Relaxed structures: Zn3SSe2

In Zn3SSe2, every Zn atom was replaced by Cd or Hg. Each began in the structure of Zn3SSe2, and the atoms and the lattice relaxed within its symmetry.

Zn3SSe2 (P3m1), relaxed in AM05 (VASP):
{"group": "P3m1", "cell": {"a": 3.931, "c": 9.636}, "sites": [["S", "1a", 0, 0, 0.9177], ["Se", "1b", "1/3", "2/3", 0.2449], ["Se", "1c", "2/3", "1/3", 0.5869], ["Zn", "1a", 0, 0, 0.6763], ["Zn", "1b", "1/3", "2/3", 0.9906], ["Zn", "1c", "2/3", "1/3", 0.3337]]}

Zn3SSe2 (P3m1), relaxed in SCAN (VASP):
{"group": "P3m1", "cell": {"a": 3.925, "c": 9.649}, "sites": [["S", "1a", 0, 0, 0.9178], ["Se", "1b", "1/3", "2/3", 0.2445], ["Se", "1c", "2/3", "1/3", 0.5868], ["Zn", "1a", 0, 0, 0.6768], ["Zn", "1b", "1/3", "2/3", 0.9904], ["Zn", "1c", "2/3", "1/3", 0.3337]]}

Zn3SSe2 (P3m1), relaxed in M06-SX (VASP):
{"group": "P3m1", "cell": {"a": 3.938, "c": 9.657}, "sites": [["S", "1a", 0, 0, 0.9178], ["Se", "1b", "1/3", "2/3", 0.2448], ["Se", "1c", "2/3", "1/3", 0.5868], ["Zn", "1a", 0, 0, 0.676], ["Zn", "1b", "1/3", "2/3", 0.9909], ["Zn", "1c", "2/3", "1/3", 0.3337]]}

Zn3SSe2 (P3m1), relaxed in HSE06 (VASP):
{"group": "P3m1", "cell": {"a": 3.966, "c": 9.723}, "sites": [["S", "1a", 0, 0, 0.9176], ["Se", "1b", "1/3", "2/3", 0.2451], ["Se", "1c", "2/3", "1/3", 0.5869], ["Zn", "1a", 0, 0, 0.6759], ["Zn", "1b", "1/3", "2/3", 0.991], ["Zn", "1c", "2/3", "1/3", 0.3336]]}

Cd3SSe2 (P3m1), relaxed in AM05 (VASP):
{"group": "P3m1", "cell": {"a": 4.259, "c": 10.442}, "sites": [["Cd", "1a", 0, 0, 0.6757], ["Cd", "1b", "1/3", "2/3", 0.9911], ["Cd", "1c", "2/3", "1/3", 0.3336], ["S", "1a", 0, 0, 0.9184], ["Se", "1b", "1/3", "2/3", 0.2447], ["Se", "1c", "2/3", "1/3", 0.5864]]}

Cd3SSe2 (P3m1), relaxed in SCAN (VASP):
{"group": "P3m1", "cell": {"a": 4.264, "c": 10.456}, "sites": [["Cd", "1a", 0, 0, 0.6758], ["Cd", "1b", "1/3", "2/3", 0.9908], ["Cd", "1c", "2/3", "1/3", 0.3341], ["S", "1a", 0, 0, 0.9184], ["Se", "1b", "1/3", "2/3", 0.2444], ["Se", "1c", "2/3", "1/3", 0.5866]]}

Cd3SSe2 (P3m1), relaxed in M06-SX (VASP):
{"group": "P3m1", "cell": {"a": 4.267, "c": 10.463}, "sites": [["Cd", "1a", 0, 0, 0.6756], ["Cd", "1b", "1/3", "2/3", 0.9912], ["Cd", "1c", "2/3", "1/3", 0.3336], ["S", "1a", 0, 0, 0.9187], ["Se", "1b", "1/3", "2/3", 0.2445], ["Se", "1c", "2/3", "1/3", 0.5864]]}

Cd3SSe2 (P3m1), relaxed in HSE06 (VASP):
{"group": "P3m1", "cell": {"a": 4.283, "c": 10.508}, "sites": [["Cd", "1a", 0, 0, 0.6755], ["Cd", "1b", "1/3", "2/3", 0.9915], ["Cd", "1c", "2/3", "1/3", 0.3336], ["S", "1a", 0, 0, 0.9183], ["Se", "1b", "1/3", "2/3", 0.2448], ["Se", "1c", "2/3", "1/3", 0.5864]]}

Hg3SSe2 (P3m1), relaxed in r2SCAN (VASP):
{"group": "P3m1", "cell": {"a": 4.316, "c": 10.595}, "sites": [["Hg", "1a", 0, 0, 0.6761], ["Hg", "1b", "1/3", "2/3", 0.991], ["Hg", "1c", "2/3", "1/3", 0.334], ["S", "1a", 0, 0, 0.9184], ["Se", "1b", "1/3", "2/3", 0.2445], ["Se", "1c", "2/3", "1/3", 0.5861]]}

Hg3SSe2 (P3m1), relaxed in PBEsol (Quantum ESPRESSO):
{"group": "P3m1", "cell": {"a": 4.278, "c": 10.501}, "sites": [["Hg", "1a", 0, 0, 0.6763], ["Hg", "1b", "1/3", "2/3", 0.9907], ["Hg", "1c", "2/3", "1/3", 0.3341], ["S", "1a", 0, 0, 0.9185], ["Se", "1b", "1/3", "2/3", 0.2444], ["Se", "1c", "2/3", "1/3", 0.586]]}

Hg3SSe2 (P3m1), relaxed in AM05 (VASP):
{"group": "P3m1", "cell": {"a": 4.298, "c": 10.546}, "sites": [["Hg", "1a", 0, 0, 0.676], ["Hg", "1b", "1/3", "2/3", 0.9911], ["Hg", "1c", "2/3", "1/3", 0.334], ["S", "1a", 0, 0, 0.9182], ["Se", "1b", "1/3", "2/3", 0.2447], ["Se", "1c", "2/3", "1/3", 0.586]]}

Hg3SSe2 (P3m1), relaxed in SCAN (VASP):
{"group": "P3m1", "cell": {"a": 4.29, "c": 10.53}, "sites": [["Hg", "1a", 0, 0, 0.6758], ["Hg", "1b", "1/3", "2/3", 0.9913], ["Hg", "1c", "2/3", "1/3", 0.3341], ["S", "1a", 0, 0, 0.9183], ["Se", "1b", "1/3", "2/3", 0.2446], ["Se", "1c", "2/3", "1/3", 0.586]]}

Hg3SSe2 (P3m1), relaxed in HSE06 (VASP):
{"group": "P3m1", "cell": {"a": 4.312, "c": 10.579}, "sites": [["Hg", "1a", 0, 0, 0.6754], ["Hg", "1b", "1/3", "2/3", 0.9915], ["Hg", "1c", "2/3", "1/3", 0.3339], ["S", "1a", 0, 0, 0.9181], ["Se", "1b", "1/3", "2/3", 0.2449], ["Se", "1c", "2/3", "1/3", 0.5861]]}
